Relaxed structures: MoSeTe

Biaxial strain was applied to MoSeTe in the (0001) plane. Positive strain is tensile. The atoms and the rest of the lattice relaxed, so that the only stress is the imposed one.

MoSeTe (P-6m2), +1% biaxial strain in the (0001) plane, relaxed in rev-vdW-DF2 (VASP):
{"group": "P-6m2", "cell": {"a": 3.449, "c": 13.474}, "sites": [["Mo", "1a", 0, 0, 0], ["Mo", "1d", "1/3", "2/3", 0.5], ["Se", "2g", 0, 0, 0.379], ["Te", "2h", "1/3", "2/3", 0.1371]]}

MoSeTe (P-6m2), +2% biaxial strain in the (0001) plane, relaxed in rev-vdW-DF2 (VASP):
{"group": "P-6m2", "cell": {"a": 3.484, "c": 13.407}, "sites": [["Mo", "1a", 0, 0, 0], ["Mo", "1d", "1/3", "2/3", 0.5], ["Se", "2g", 0, 0, 0.3792], ["Te", "2h", "1/3", "2/3", 0.1368]]}

MoSeTe (P-6m2), +2% biaxial strain in the (0001) plane, other dimensions held, relaxed in rev-vdW-DF2 (VASP):
{"group": "P-6m2", "cell": {"a": 3.484, "c": 13.543}, "sites": [["Mo", "1a", 0, 0, 0], ["Mo", "1d", "1/3", "2/3", 0.5], ["Se", "2g", 0, 0, 0.3803], ["Te", "2h", "1/3", "2/3", 0.1356]]}
